Crystal record: Sn2Ge3Si3 (Amm2)

The starting structure is that of Si (Fd-3m), with 1/4 of the Si replaced by Sn and 3/8 of the Si replaced by Ge in one ordered arrangement.

How was it computed?
We optimised the atoms and lattice with plane-wave r2SCAN in VASP, keeping the symmetry. We then ran the hybrid HSE06 (VASP) on the result. For comparison we relaxed it with the machine-learned potential SevenNet-l3i5.

Computing times, on virtual CPUs of a shared Intel Xeon server
Method | k-points | One run
r2SCAN (VASP) | 8×5×5 | not given
r2SCAN (GPAW) | 8×5×5 | 3.3 min on 6 CPUs
SCAN+rVV10 (VASP) | 8×5×5 | not given
revTPSS (VASP) | 8×5×5 | not given
HSE06 (VASP) | 10×6×6 | not given
SevenNet-l3i5 | n/a | under 1 s on 1 CPU
One run is the wall time to compute the 8-atom cell from scratch, at fixed geometry with those k-points, plus any analysis of its bands, orbitals and charges, which differs between methods. HSE06 (VASP) takes its exact exchange from every second k-point along each axis.

Where are the atoms?
The crystal is orthorhombic (Amm2). Its primitive cell in POSCAR format:
Sn2Ge3Si3
1.0
4.1074 0 0
0 4.0963 5.8343
0 -4.0963 5.8343
Si Ge Sn
3 3 2
Direct
0.5 0.1162 0.6157
0 0.1342 0.1342
0.5 0.6157 0.1162
0.5 0.2497 0.2497
0 0.6342 0.6342
0.5 0.7528 0.7528
0 0.2462 0.7512
0 0.7512 0.2462

What is known of its stability?
At 0 K, SevenNet-l3i5 finds no imaginary vibration in a supercell of 16 atoms. In r2SCAN it is unstable against its elements.

What does the calculation predict?
Property | r2SCAN | HSE06 | SevenNet-l3i5
Band gap (eV) | 0.08 | 0.44 | n/a
Formation energy (eV/atom) | 0.106 | n/a | 0.105
Volume per atom (Å³) | 24.54 | n/a | 25.11
Bulk modulus (GPa) | n/a | n/a | 58

The r2SCAN gap is so narrow that the bands may be crossed or inverted.